Relaxed structures: Si3GeSn2

In Si3GeSn2, every Si atom was replaced by Ta or Pb. Each began in the structure of Si3GeSn2, and the atoms and the lattice relaxed within its symmetry.

Si3GeSn2 (Imm2), relaxed in r2SCAN (VASP):
{"group": "Imm2", "cell": {"a": 4.137, "b": 12.42, "c": 5.866}, "sites": [["Ge", "2b", 0, 0.5, 0.4993], ["Si", "2a", 0, 0, 0.2261], ["Si", "4d", 0, 0.3417, 0.2625], ["Sn", "4d", 0, 0.1649, 0.4998]]}

Si3GeSn2 (Imm2), relaxed in PBEsol (Quantum ESPRESSO):
{"group": "Imm2", "cell": {"a": 4.126, "b": 12.385, "c": 5.849}, "sites": [["Ge", "2b", 0, 0.5, 0.4998], ["Si", "2a", 0, 0, 0.2261], ["Si", "4d", 0, 0.3417, 0.2624], ["Sn", "4d", 0, 0.1649, 0.4996]]}

Si3GeSn2 (Imm2), relaxed in MS2 (VASP):
{"group": "Imm2", "cell": {"a": 4.137, "b": 12.43, "c": 5.872}, "sites": [["Ge", "2b", 0, 0.5, 0.5005], ["Si", "2a", 0, 0, 0.7739], ["Si", "4d", 0, 0.3418, 0.7374], ["Sn", "4d", 0, 0.1649, 0.5004]]}

Si3GeSn2 (Imm2), relaxed in PBE+D3(BJ) (CP2K):
{"group": "Imm2", "cell": {"a": 4.144, "b": 12.436, "c": 5.871}, "sites": [["Ge", "2b", 0, 0.5, 0.5004], ["Si", "2a", 0, 0, 0.7744], ["Si", "4d", 0, 0.3418, 0.7374], ["Sn", "4d", 0, 0.1648, 0.5002]]}

Pb3GeSn2 (Imm2), relaxed in r2SCAN (VASP):
{"group": "Imm2", "cell": {"a": 4.686, "b": 14.018, "c": 6.635}, "sites": [["Ge", "2b", 0, 0.5, 0.5011], ["Pb", "2a", 0, 0, 0.2294], ["Pb", "4d", 0, 0.3407, 0.2601], ["Sn", "4d", 0, 0.1654, 0.4996]]}

Pb3GeSn2 (Imm2), relaxed in MS2 (VASP):
{"group": "Imm2", "cell": {"a": 4.659, "b": 13.928, "c": 6.589}, "sites": [["Ge", "2b", 0, 0.5, 0.5019], ["Pb", "2a", 0, 0, 0.2304], ["Pb", "4d", 0, 0.3404, 0.2594], ["Sn", "4d", 0, 0.1656, 0.4995]]}

Pb3GeSn2 (Imm2), relaxed in PBE+D3(BJ) (CP2K):
{"group": "Imm2", "cell": {"a": 4.708, "b": 14.081, "c": 6.655}, "sites": [["Ge", "2b", 0, 0.5, 0.4975], ["Pb", "2a", 0, 0, 0.7691], ["Pb", "4d", 0, 0.3408, 0.7408], ["Sn", "4d", 0, 0.1658, 0.5009]]}
